Relaxed structures: Rb2CuAuCl2Br4

In Rb2CuAuCl2Br4, a fraction x of the Rb atoms was replaced by K. Every composition used one cell of 20 atoms with 4 of these sites, and the atoms and the lattice relaxed.

Rb2CuAuCl2Br4 (I4/mmm), relaxed in HSE06 (VASP):
{"group": "I4/mmm", "cell": {"a": 7.642, "c": 10.922}, "sites": [["Au", "2b", 0, 0, 0.5], ["Br", "8h", 0.2276, 0.2276, 0.5], ["Cl", "4e", 0, 0, 0.1966], ["Cu", "2a", 0, 0, 0], ["Rb", "4d", 0, 0.5, 0.25]]}

Rb2CuAuCl2Br4 (I4/mmm), relaxed in PBEsol (GPAW):
{"group": "I4/mmm", "cell": {"a": 7.403, "c": 10.59}, "sites": [["Au", "2b", 0, 0, 0.5], ["Br", "8h", 0.2387, 0.2387, 0.5], ["Cl", "4e", 0, 0, 0.2045], ["Cu", "2a", 0, 0, 0], ["Rb", "4d", 0, 0.5, 0.25]]}

KRb3Cu2Au2Cl4Br8 (P-4m2), unstable to distortion according to a learned potential, relaxed in PBEsol (GPAW):
{"group": "P-4m2", "cell": {"a": 7.394, "c": 10.552}, "sites": [["Au", "2g", 0, 0.5, 0.7489], ["Br", "8l", 0.2381, 0.2601, 0.7476], ["Cl", "2g", 0, 0.5, 0.0444], ["Cl", "2g", 0, 0.5, 0.4549], ["Cu", "2g", 0, 0.5, 0.2497], ["K", "1d", 0, 0, 0.5], ["Rb", "1a", 0, 0, 0], ["Rb", "1b", 0.5, 0.5, 0], ["Rb", "1c", 0.5, 0.5, 0.5]]}

KRb3Cu2Au2Cl4Br8 (P-4m2), unstable to distortion according to a learned potential, relaxed in r2SCAN (VASP):
{"group": "P-4m2", "cell": {"a": 7.48, "c": 10.673}, "sites": [["Au", "2g", 0, 0.5, 0.7487], ["Br", "8l", 0.2349, 0.2635, 0.7476], ["Cl", "2g", 0, 0.5, 0.047], ["Cl", "2g", 0, 0.5, 0.4525], ["Cu", "2g", 0, 0.5, 0.2498], ["K", "1d", 0, 0, 0.5], ["Rb", "1a", 0, 0, 0], ["Rb", "1b", 0.5, 0.5, 0], ["Rb", "1c", 0.5, 0.5, 0.5]]}

RbKCuAuCl2Br4 (I-4m2), relaxed in HSE06 (VASP):
{"group": "I-4m2", "cell": {"a": 7.601, "c": 10.827}, "sites": [["Au", "2b", 0, 0, 0.5], ["Br", "8g", 0.2289, 0.2289, 0.5], ["Cl", "4e", 0, 0, 0.1983], ["Cu", "2a", 0, 0, 0], ["K", "2d", 0, 0.5, 0.75], ["Rb", "2c", 0, 0.5, 0.25]]}

RbKCuAuCl2Br4 (I-4m2), relaxed in PBEsol (GPAW):
{"group": "I-4m2", "cell": {"a": 7.386, "c": 10.52}, "sites": [["Au", "2b", 0, 0, 0.5], ["Br", "8g", 0.2393, 0.2393, 0.5], ["Cl", "4e", 0, 0, 0.206], ["Cu", "2a", 0, 0, 0], ["K", "2d", 0, 0.5, 0.75], ["Rb", "2c", 0, 0.5, 0.25]]}

RbKCuAuCl2Br4 (I-4m2), relaxed in r2SCAN (VASP):
{"group": "I-4m2", "cell": {"a": 7.468, "c": 10.637}, "sites": [["Au", "2b", 0, 0, 0.5], ["Br", "8g", 0.2361, 0.2361, 0.5], ["Cl", "4e", 0, 0, 0.2035], ["Cu", "2a", 0, 0, 0], ["K", "2d", 0, 0.5, 0.75], ["Rb", "2c", 0, 0.5, 0.25]]}

K3RbCu2Au2Cl4Br8 (P-4m2), unstable to distortion according to a learned potential, relaxed in PBEsol (GPAW):
{"group": "P-4m2", "cell": {"a": 7.377, "c": 10.482}, "sites": [["Au", "2g", 0, 0.5, 0.7489], ["Br", "8l", 0.2404, 0.2613, 0.7473], ["Cl", "2g", 0, 0.5, 0.0428], ["Cl", "2g", 0, 0.5, 0.4563], ["Cu", "2g", 0, 0.5, 0.2496], ["K", "1b", 0.5, 0.5, 0], ["K", "1c", 0.5, 0.5, 0.5], ["K", "1d", 0, 0, 0.5], ["Rb", "1a", 0, 0, 0]]}

K3RbCu2Au2Cl4Br8 (P-4m2), unstable to distortion according to a learned potential, relaxed in r2SCAN (VASP):
{"group": "P-4m2", "cell": {"a": 7.457, "c": 10.598}, "sites": [["Au", "2g", 0, 0.5, 0.7486], ["Br", "8l", 0.2372, 0.2643, 0.7474], ["Cl", "2g", 0, 0.5, 0.0453], ["Cl", "2g", 0, 0.5, 0.4539], ["Cu", "2g", 0, 0.5, 0.2497], ["K", "1b", 0.5, 0.5, 0], ["K", "1c", 0.5, 0.5, 0.5], ["K", "1d", 0, 0, 0.5], ["Rb", "1a", 0, 0, 0]]}

K2CuAuCl2Br4 (I4/mmm), relaxed in HSE06 (VASP):
{"group": "I4/mmm", "cell": {"a": 7.572, "c": 10.741}, "sites": [["Au", "2b", 0, 0, 0.5], ["Br", "8h", 0.2298, 0.2298, 0.5], ["Cl", "4e", 0, 0, 0.2], ["Cu", "2a", 0, 0, 0], ["K", "4d", 0, 0.5, 0.25]]}

K2CuAuCl2Br4 (I4/mmm), relaxed in PBEsol (GPAW):
{"group": "I4/mmm", "cell": {"a": 7.368, "c": 10.45}, "sites": [["Au", "2b", 0, 0, 0.5], ["Br", "8h", 0.2398, 0.2398, 0.5], ["Cl", "4e", 0, 0, 0.2074], ["Cu", "2a", 0, 0, 0], ["K", "4d", 0, 0.5, 0.25]]}

K2CuAuCl2Br4 (I4/mmm), relaxed in r2SCAN (VASP):
{"group": "I4/mmm", "cell": {"a": 7.446, "c": 10.56}, "sites": [["Au", "2b", 0, 0, 0.5], ["Br", "8h", 0.2368, 0.2368, 0.5], ["Cl", "4e", 0, 0, 0.2051], ["Cu", "2a", 0, 0, 0], ["K", "4d", 0, 0.5, 0.25]]}
